Relaxed structures: Rb2WClBr5

One point defect at a time was put into Rb2WClBr5: Br vacancy (site 1 of 2); W vacancy. The perfect cell has 36 atoms. Its lattice was held, and the atoms relaxed.

A neutral Br vacancy (site 1 of 2) in Rb2WClBr5 (I4mm), 36-atom cell, relaxed in r2SCAN:
{"group": "I4mm", "cell": {"a": 10.514, "c": 20.601}, "sites": [["Br", "2a", 0, 0, 0.7477], ["Br", "4b", 0, 0.5, 0.498], ["Br", "8d", 0, 0.2315, 0.1319], ["Br", "8d", 0, 0.2416, 0.6251], ["Br", "8d", 0, 0.2574, 0.3725], ["Br", "8d", 0, 0.2585, 0.877], ["Cl", "2a", 0, 0, 0.5088], ["Cl", "2a", 0, 0, 0.9959], ["Cl", "4b", 0, 0.5, 0.2599], ["Rb", "8c", 0.2399, 0.2399, 0.4993], ["Rb", "8c", 0.24, 0.24, 0.7525], ["W", "2a", 0, 0, 0.1034], ["W", "2a", 0, 0, 0.6244], ["W", "4b", 0, 0.5, 0.3754]]}

A neutral Br vacancy (site 1 of 2) in Rb2WClBr5 (I4mm), 36-atom cell, relaxed in PBEsol:
{"group": "I4mm", "cell": {"a": 10.315, "c": 20.418}, "sites": [["Br", "2a", 0, 0, 0.7475], ["Br", "4b", 0, 0.5, 0.4993], ["Br", "8d", 0, 0.2365, 0.1296], ["Br", "8d", 0, 0.2443, 0.6247], ["Br", "8d", 0, 0.2548, 0.3732], ["Br", "8d", 0, 0.2557, 0.8772], ["Cl", "2a", 0, 0, 0.5077], ["Cl", "2a", 0, 0, 0.9971], ["Cl", "4b", 0, 0.5, 0.2602], ["Rb", "8c", 0.2398, 0.2398, 0.7525], ["Rb", "8c", 0.2417, 0.2417, 0.4992], ["W", "2a", 0, 0, 0.1063], ["W", "2a", 0, 0, 0.6234], ["W", "4b", 0, 0.5, 0.3765]]}

A neutral Br vacancy (site 1 of 2) in Rb2WClBr5 (I4mm), 36-atom cell, relaxed in r2SCAN+SOC:
{"group": "I4mm", "cell": {"a": 10.534, "c": 20.67}, "sites": [["Br", "2a", 0, 0, 0.7471], ["Br", "4b", 0, 0.5, 0.4972], ["Br", "8d", 0, 0.233, 0.1329], ["Br", "8d", 0, 0.2415, 0.6247], ["Br", "8d", 0, 0.2576, 0.3721], ["Br", "8d", 0, 0.2586, 0.8765], ["Cl", "2a", 0, 0, 0.5088], ["Cl", "2a", 0, 0, 0.9994], ["Cl", "4b", 0, 0.5, 0.2596], ["Rb", "8c", 0.2398, 0.2398, 0.7523], ["Rb", "8c", 0.2409, 0.2409, 0.4988], ["W", "2a", 0, 0, 0.1078], ["W", "2a", 0, 0, 0.6241], ["W", "4b", 0, 0.5, 0.3746]]}

A neutral W vacancy in Rb2WClBr5 (I4mm), 36-atom cell, relaxed in r2SCAN:
{"group": "I4mm", "cell": {"a": 10.514, "c": 20.601}, "sites": [["Br", "2a", 0, 0, 0.2718], ["Br", "2a", 0, 0, 0.7428], ["Br", "4b", 0, 0.5, 0.4953], ["Br", "8d", 0, 0.2361, 0.6223], ["Br", "8d", 0, 0.2625, 0.869], ["Br", "8d", 0, 0.2635, 0.3814], ["Br", "8d", 0, 0.2817, 0.1284], ["Cl", "2a", 0, 0, 0.5088], ["Cl", "2a", 0, 0, 0.979], ["Cl", "4b", 0, 0.5, 0.2623], ["Rb", "8c", 0.2115, 0.2115, 0.0123], ["Rb", "8c", 0.2239, 0.2239, 0.24], ["W", "2a", 0, 0, 0.6213], ["W", "4b", 0, 0.5, 0.3749]]}

A neutral W vacancy in Rb2WClBr5 (I4mm), 36-atom cell, relaxed in PBEsol:
{"group": "I4mm", "cell": {"a": 10.315, "c": 20.418}, "sites": [["Br", "2a", 0, 0, 0.2723], ["Br", "2a", 0, 0, 0.7436], ["Br", "4b", 0, 0.5, 0.4965], ["Br", "8d", 0, 0.2398, 0.6225], ["Br", "8d", 0, 0.2593, 0.8688], ["Br", "8d", 0, 0.2602, 0.3818], ["Br", "8d", 0, 0.2812, 0.1282], ["Cl", "2a", 0, 0, 0.5083], ["Cl", "2a", 0, 0, 0.9781], ["Cl", "4b", 0, 0.5, 0.2614], ["Rb", "8c", 0.213, 0.213, 0.0121], ["Rb", "8c", 0.2257, 0.2257, 0.2398], ["W", "2a", 0, 0, 0.6215], ["W", "4b", 0, 0.5, 0.3751]]}

A neutral W vacancy in Rb2WClBr5 (I4mm), 36-atom cell, relaxed in r2SCAN+SOC:
{"group": "I4mm", "cell": {"a": 10.534, "c": 20.67}, "sites": [["Br", "2a", 0, 0, 0.2713], ["Br", "2a", 0, 0, 0.7424], ["Br", "4b", 0, 0.5, 0.4951], ["Br", "8d", 0, 0.2359, 0.6222], ["Br", "8d", 0, 0.2629, 0.8692], ["Br", "8d", 0, 0.2638, 0.3811], ["Br", "8d", 0, 0.2814, 0.1285], ["Cl", "2a", 0, 0, 0.5091], ["Cl", "2a", 0, 0, 0.9792], ["Cl", "4b", 0, 0.5, 0.2625], ["Rb", "8c", 0.2112, 0.2112, 0.0127], ["Rb", "8c", 0.2239, 0.2239, 0.2398], ["W", "2a", 0, 0, 0.6213], ["W", "4b", 0, 0.5, 0.3749]]}
